TaHf2NbSi4 (Pmmm)

TaHf2NbSi4 was built from TiZr2NbSi4 (Pmm2; itself made from TiSi by substitution) by replacing Ti by Ta, then replacing Zr by Hf.

Method
Structure relaxed by PBEsol in the program VASP. Relaxed separately: the machine-learned potential PET-MAD-S 1.6.

Computing times, on virtual CPUs of a shared server
Method | k-points | One run
PBEsol (VASP) | 9×5×8 | 3.9 min on 2 CPUs
SCAN (VASP) | 9×5×8 | 10 min on 2 CPUs
PET-MAD-S 1.6 | n/a | under 1 s on 1 CPU
One run is the wall time to compute the 8-atom cell from scratch, at fixed geometry with those k-points, plus any analysis of its bands, orbitals and charges, which differs between methods.

A machine-learned potential finds that this structure, once disturbed, distorts and gains at least 45 meV per atom. The density of states is a broadened average over interpolated bands, and can be 20% or more from the value at the Fermi level itself.

Structure
data_TaHf2NbSi4
_symmetry_space_group_name_H-M 'Pmmm'
_symmetry_Int_Tables_number 47
_cell_length_a 3.678
_cell_length_b 4.63
_cell_length_c 7.592
_cell_angle_alpha 90
_cell_angle_beta 90
_cell_angle_gamma 90
loop_
_atom_site_label
_atom_site_fract_x
_atom_site_fract_y
_atom_site_fract_z
Si1 0 0 0.2502
Si2 0.5 0.5 0.2506
Ta1 0 0.5 0.5
Hf1 0.5 0 0.5
Hf2 0.5 0 0
Nb1 0 0.5 0

Properties
Property | PBEsol | PET-MAD-S 1.6
Formation energy (eV/atom) | −0.437 | −0.338
Volume per atom (Å³) | 16.16 | 16.59
Density of states at E_F (states/eV per atom) | 0.50 | n/a

It has no band gap in PBEsol, and the states at the Fermi level are mainly Hf d, Nb d and Ta d.

Stability
At 0 K, PET-MAD-S 1.6 finds it unstable, with imaginary vibration at the zone centre (down to 127i cm⁻¹).